PbBiSbTe4 (I-4m2)

PbBiSbTe4 was modelled from SnBiSbTe4 (I-4m2; itself made from GeSb2Te4 by substitution) by replacing Sn by Pb.

r2SCAN: meta-GGA DFT (VASP), gave the structure
PBEsol: plane-wave DFT (GPAW), relaxed for itself
MACE-MPA-0: machine-learned potential, relaxed for itself

Computing times, on virtual CPUs of a shared server
Method | k-points | One run
r2SCAN (VASP) | 5×5×5 | not given
r2SCAN (GPAW) | 5×5×5 | 7.8 min on 6 CPUs
PBEsol (GPAW) | 5×5×5 | 2.9 min on 2 CPUs
rSCAN (VASP) | 5×5×5 | not given
MACE-MPA-0 | n/a | under 1 s on 1 CPU
One run is the wall time to compute the 7-atom cell from scratch, at fixed geometry with those k-points, plus any analysis of its bands, orbitals and charges, which differs between methods.

A machine-learned potential finds that this structure, once disturbed, distorts and gains at least 32 meV per atom.

The crystal is tetragonal (I-4m2). Its primitive cell in POSCAR format:
PbBiSbTe4
1.0
-3.1468 3.1468 6.3452
3.1468 -3.1468 6.3452
3.1468 3.1468 -6.3452
Pb Sb Te Bi
1 1 4 1
Direct
0 0 0
0.25 0.75 0.5
0.4929 0.9929 0.5
0.2546 0.2546 0
0.0071 0.5071 0.5
0.7454 0.7454 0
0.5 0.5 0

Bi has 6 Te at 3.11 to 3.15 Å; Sb has 6 Te at 3.08 to 3.15 Å.

Formation energy (eV/atom): r2SCAN gives −0.155, PBEsol gives −0.088, MACE-MPA-0 gives −0.163
Volume per atom (Å³): r2SCAN gives 35.90, PBEsol gives 34.43, MACE-MPA-0 gives 36.12

It has no band gap in r2SCAN.

At 0 K, MACE-MPA-0 finds it unstable, with imaginary vibration at the zone centre (down to 113i cm⁻¹).